Relaxed structures: Cd2SnZnO4

In Cd2SnZnO4, every Zn atom was replaced by Mg or Cu. Each began in the structure of Cd2SnZnO4, and the atoms and the lattice relaxed within its symmetry.

Cd2SnZnO4 (P4mm), unstable to distortion according to a learned potential, relaxed in PBE (VASP):
{"group": "P4mm", "cell": {"a": 4.019, "c": 7.716}, "sites": [["Cd", "1b", 0.5, 0.5, 0.4163], ["Cd", "1b", 0.5, 0.5, 0.8335], ["O", "2c", 0, 0.5, 0.5576], ["O", "2c", 0, 0.5, 0.9769], ["Sn", "1a", 0, 0, 0.1003], ["Zn", "1a", 0, 0, 0.5809]]}
